Relaxed structures: MgCd2ZnS4

One point defect at a time was put into MgCd2ZnS4: Mg vacancy; S vacancy (next to 1 Cd and 3 Mg). The perfect cell has 32 atoms. Its lattice was held, and the atoms relaxed.

A neutral Mg vacancy in MgCd2ZnS4 (P3m1), 32-atom cell, spin-polarized, relaxed in PBEsol (VASP):
{"group": "P3m1", "cell": {"a": 8.012, "c": 13.131}, "sites": [["Cd", "1a", 0, 0, 0.2443], ["Cd", "1b", "1/3", "2/3", 0.5059], ["Cd", "3d", 0.3318, 0.1659, 0.5135], ["Cd", "3d", 0.5004, 0.0008, 0.2433], ["Mg", "3d", 0.5001, 0.0002, 0.7565], ["S", "1a", 0, 0, 0.435], ["S", "1a", 0, 0, 0.9441], ["S", "1b", "1/3", "2/3", 0.1723], ["S", "1b", "1/3", "2/3", 0.6968], ["S", "3d", 0.0002, 0.5001, 0.945], ["S", "3d", 0.3318, 0.1659, 0.7008], ["S", "3d", 0.3324, 0.1662, 0.1706], ["S", "3d", 0.5014, 0.0027, 0.4346], ["Zn", "1b", "1/3", "2/3", 0.9936], ["Zn", "3d", 0.3295, 0.1647, 0.9911]]}

A neutral S vacancy (next to 1 Cd and 3 Mg) in MgCd2ZnS4 (P3m1), 32-atom cell, relaxed in PBEsol (VASP):
{"group": "P3m1", "cell": {"a": 8.012, "c": 13.131}, "sites": [["Cd", "1a", 0, 0, 0.5671], ["Cd", "1c", "2/3", "1/3", 0.2363], ["Cd", "3d", 0.004, 0.502, 0.4978], ["Cd", "3d", 0.164, 0.328, 0.251], ["Mg", "1c", "2/3", "1/3", 0.7575], ["Mg", "3d", 0.1654, 0.3307, 0.7486], ["S", "1a", 0, 0, 0.1707], ["S", "1c", "2/3", "1/3", 0.429], ["S", "1c", "2/3", "1/3", 0.9449], ["S", "3d", 0.0071, 0.5035, 0.1725], ["S", "3d", 0.1543, 0.3085, 0.4441], ["S", "3d", 0.1652, 0.3303, 0.9372], ["S", "3d", 0.5014, 0.0028, 0.6936], ["Zn", "1a", 0, 0, 0.9944], ["Zn", "3d", 0.0021, 0.5011, 0.9944]]}
